Cd2HgZnS4 (P-4m2)

Cd2HgZnS4 was built from Cd2HgZnTe4 (P-4m2; itself made from HgTe by substitution) by replacing Te by S.

Method
PBEsol: plane-wave DFT (VASP), gave the structure
PBE0@PBE: hybrid DFT (GPAW), at the PBEsol geometry
PET-OMAD-S: machine-learned potential, relaxed for itself

Computing times, on virtual CPUs of a shared Intel Xeon server
Method | k-points | One run
PBEsol (VASP) | 6×6×2 | not given
GLLB-SC (GPAW) | 6×6×2 | 69 s on 2 CPUs
PBE0@PBE (GPAW) | 4×4×1 | 60 s on 2 CPUs
PET-OMAD-S | n/a | under 1 s on 1 CPU
One run is the wall time to compute the 8-atom cell from scratch, at fixed geometry with those k-points, plus any analysis of its bands, orbitals and charges, which differs between methods.

Spin-orbit coupling is left out of the properties listed below, though the crystal holds Hg. The formation energy's elemental references include the S8 molecule. The thermal expansion is from quasi-harmonic theory to first order, for the perfect crystal. Against 85 measured crystals, PBEsol's mean coefficient was typically 8% off in insulators and 12% in metals, mostly too low, and one time in ten a quarter off or more. The phonons were computed in supercells, with k-meshes of their own. The learned potential's expansion is only a rough guide: typically 10% off PBEsol's, and at times a third or more.

Properties
Property | Method and value
Band gap (eV) | PBEsol gives 0.66, PBE0@PBE gives 2.42
Formation energy (eV/atom) | PBEsol gives −0.541
Volume per atom (Å³) | PBEsol gives 23.48, PET-OMAD-S gives 23.38
Mean linear thermal expansion coefficient at 300 K (10⁻⁶/K) | PBEsol gives 4.17, PET-OMAD-S gives 4.46

In PBEsol the gap is direct; the valence edge is mainly S p; the conduction edge is mainly S s, Cd s and Hg s.

Stability
At 0 K, PBEsol finds no imaginary vibration at the zone centre.

Structure
The crystal is tetragonal (P-4m2). Its primitive cell in extended XYZ format, in Å:
8
Lattice="4.0318 0 0 0 4.0318 0 0 0 11.5554" pbc="T T T"
Zn 0 0 5.778
Cd 2.016 2.016 3.043
Cd 2.016 2.016 8.512
S 0 2.016 4.555
S 2.016 0 7
S 0 2.016 10.015
S 2.016 0 1.54
Hg 0 0 0